Relaxed structures: Ir2PtAl3

In Ir2PtAl3, a fraction x of the Al atoms was replaced by Co. Every composition used one cell of 12 atoms with 6 of these sites, and the atoms and the lattice relaxed.

Ir2PtAl3 (P4/mmm), relaxed in PBEsol:
{"group": "P4/mmm", "cell": {"a": 2.892, "c": 9.856}, "sites": [["Al", "1d", 0.5, 0.5, 0.5], ["Al", "2h", 0.5, 0.5, 0.1772], ["Ir", "2g", 0, 0, 0.3375], ["Pt", "1a", 0, 0, 0]]}

Ir2PtAl3 (P4/mmm), relaxed in r2SCAN:
{"group": "P4/mmm", "cell": {"a": 2.902, "c": 9.836}, "sites": [["Al", "1d", 0.5, 0.5, 0.5], ["Al", "2h", 0.5, 0.5, 0.1775], ["Ir", "2g", 0, 0, 0.3379], ["Pt", "1a", 0, 0, 0]]}

Ir2PtAl3 (P4/mmm), relaxed in HSE06:
{"group": "P4/mmm", "cell": {"a": 2.894, "c": 9.838}, "sites": [["Al", "1d", 0.5, 0.5, 0.5], ["Al", "2h", 0.5, 0.5, 0.1788], ["Ir", "2g", 0, 0, 0.3387], ["Pt", "1a", 0, 0, 0]]}

Ir4Pt2Al3Co3 (I4/mmm), spin-polarized, relaxed in r2SCAN (doubtful):
{"group": "I4/mmm", "cell": {"a": 4.002, "c": 20.213}, "sites": [["Al", "2a", 0, 0, 0], ["Al", "4e", 0, 0, 0.3369], ["Co", "2b", 0, 0, 0.5], ["Co", "4e", 0, 0, 0.1628], ["Ir", "8g", 0, 0.5, 0.0806], ["Pt", "4d", 0, 0.5, 0.25]]}

Ir4Pt2AlCo5 (I4/mmm), spin-polarized, relaxed in r2SCAN (doubtful):
{"group": "I4/mmm", "cell": {"a": 3.844, "c": 21.502}, "sites": [["Al", "2a", 0, 0, 0], ["Co", "2b", 0, 0, 0.5], ["Co", "4e", 0, 0, 0.1651], ["Co", "4e", 0, 0, 0.3364], ["Ir", "8g", 0, 0.5, 0.0846], ["Pt", "4d", 0, 0.5, 0.25]]}

Ir2PtCo3 (P4/mmm), spin-polarized, relaxed in PBEsol:
{"group": "P4/mmm", "cell": {"a": 2.63, "c": 10.742}, "sites": [["Co", "1d", 0.5, 0.5, 0.5], ["Co", "2h", 0.5, 0.5, 0.1726], ["Ir", "2g", 0, 0, 0.3357], ["Pt", "1a", 0, 0, 0]]}

Ir2PtCo3 (P4/mmm), spin-polarized, relaxed in r2SCAN (doubtful):
{"group": "P4/mmm", "cell": {"a": 2.69, "c": 10.91}, "sites": [["Co", "1d", 0.5, 0.5, 0.5], ["Co", "2h", 0.5, 0.5, 0.1712], ["Ir", "2g", 0, 0, 0.3337], ["Pt", "1a", 0, 0, 0]]}
